Fe2PdAl2B2 (Cmmm)

The starting structure is a calculated one, made by putting other elements into a structure from the Materials Project or the Crystallography Open Database and relaxing it with the learned potential PET-OMat.

Method
The geometry is from PBEsol (our DFT code, 420 eV cutoff) under symmetry constraints. Values from the hybrid HSE06 (our DFT code), the machine-learned potential PET-OMat-S and r2SCAN (our DFT code) follow a separate relaxation.

Computing times, on virtual CPUs of a shared AMD EPYC server
Method | k-points | One run
PBEsol (our DFT code) | 12×12×12 | 1.7 min on 1 CPU
r2SCAN (our DFT code) | 12×12×12 | 94 s on 1 CPU
TASK (VASP) | 12×12×12 | not given
HSE12s (our DFT code) | 10×10×10 | 44 s on 16 CPUs
HSE06 (our DFT code) | 10×10×10 | 42 s on 16 CPUs
PET-OMat-S | n/a | under 1 s on 1 CPU
PBEsol+DMFT (w2dynamics) | 12×12×12 | not given
One run is the wall time to compute the 7-atom cell from scratch, at fixed geometry with those k-points, plus any analysis of its bands, orbitals and charges, which differs between methods. DMFT's k-points and times are for primitive cells, which can have fewer atoms, and one run covers its bands and all the iterations of its loop.

HSE06 tends to make a metal's bands too wide and its moments too large, so a GGA is often nearer to measurement. The density of states is a broadened average over interpolated bands, and can be 20% or more from the value at the Fermi level itself. Bulk Fe2PdAl2B2 was computed with parallel spins. At its relaxed geometry under PBEsol, one antiparallel start ends within 15 meV per magnetic atom, so the true order is left open.

Structure
The crystal is orthorhombic (Cmmm). Its primitive cell in extended XYZ format, in Å:
7
Lattice="0 0 -2.8149 -2.8764 0 0 -1.4382 8.9505 0" pbc="T T T"
B -2.876 4.969 -1.407
B -1.438 3.981 -1.407
Al -2.876 7.253 -1.407
Al -1.438 1.697 -1.407
Fe -2.876 3.357 0
Fe -1.438 5.594 0
Pd 0 0 0

Stability
At 0 K, PBEsol finds no imaginary vibration at the zone centre.

Properties
Property | PBEsol | HSE06 | PET-OMat-S | r2SCAN
Formation energy (eV/atom) | −0.571 | n/a | −0.522 | n/a
Spin moment per atom (μB) | 0.28 | 0.59 | n/a | 0.47
Volume per atom (Å³) | 10.35 | n/a | 10.58 | n/a
Bulk modulus (GPa) | 193 | n/a | 184 | n/a
Density of states at E_F (states/eV per atom) | 0.45 | 0.16 | n/a | 0.31
Shear modulus (GPa) | 97 | n/a | 90 | n/a

It has no band gap in PBEsol, and the states at the Fermi level are mainly Fe d. It has none in HSE12s or HSE06 either. Dynamical mean-field theory (PBEsol+DMFT in w2dynamics; U = 6.6 eV and J = 0.82 eV on Fe d) describes the paramagnet at 600 K. Such results depend on U and J. The paramagnet is a metal whose quasiparticles are damped, so its mass enhancement is rough. It has a mass enhancement of 2.1 and no large unscreened d moment.